Relaxed structures: Ba2FeNbO6

In Ba2FeNbO6, a fraction x of the Fe atoms was replaced by Al. Every composition used one cell of 20 atoms with 2 of these sites, and the atoms and the lattice relaxed.

Ba2FeNbO6 (Pmm2), spin-polarized, not the ground state, relaxed in PBE (VASP):
{"group": "Pmm2", "cell": {"a": 4.027, "b": 8.425, "c": 4.027}, "sites": [["Ba", "2h", 0.5, 0.2293, 0.4278], ["Fe", "1a", 0, 0, 0.9281], ["Nb", "1b", 0, 0.5, 0.9274], ["O", "1a", 0, 0, 0.428], ["O", "1b", 0, 0.5, 0.4282], ["O", "1c", 0.5, 0, 0.928], ["O", "1d", 0.5, 0.5, 0.9283], ["O", "2g", 0, 0.2658, 0.9282]]}

Ba2FeNbO6 (Pmm2), spin-polarized, not the ground state, relaxed in TPSS (VASP):
{"group": "Pmm2", "cell": {"a": 4.042, "b": 8.309, "c": 4.042}, "sites": [["Ba", "2h", 0.5, 0.2283, 0.428], ["Fe", "1a", 0, 0, 0.928], ["Nb", "1b", 0, 0.5, 0.9283], ["O", "1a", 0, 0, 0.4279], ["O", "1b", 0, 0.5, 0.4279], ["O", "1c", 0.5, 0, 0.928], ["O", "1d", 0.5, 0.5, 0.9281], ["O", "2g", 0, 0.2594, 0.9278]]}

Ba2AlNbO6 (Pmm2), relaxed in PBE (VASP):
{"group": "Pmm2", "cell": {"a": 4.031, "b": 8.06, "c": 4.043}, "sites": [["Al", "1a", 0, 0, 0.9272], ["Ba", "2h", 0.5, 0.2259, 0.4254], ["Nb", "1b", 0, 0.5, 0.917], ["O", "1a", 0, 0, 0.4289], ["O", "1b", 0, 0.5, 0.4335], ["O", "1c", 0.5, 0, 0.9277], ["O", "1d", 0.5, 0.5, 0.9358], ["O", "2g", 0, 0.2543, 0.9296]]}

Ba2AlNbO6 (Pmm2), relaxed in TPSS (VASP):
{"group": "Pmm2", "cell": {"a": 4.044, "b": 8.006, "c": 4.043}, "sites": [["Al", "1a", 0, 0, 0.9279], ["Ba", "2h", 0.5, 0.2251, 0.4278], ["Nb", "1b", 0, 0.5, 0.9274], ["O", "1a", 0, 0, 0.428], ["O", "1b", 0, 0.5, 0.4282], ["O", "1c", 0.5, 0, 0.928], ["O", "1d", 0.5, 0.5, 0.9288], ["O", "2g", 0, 0.25, 0.928]]}
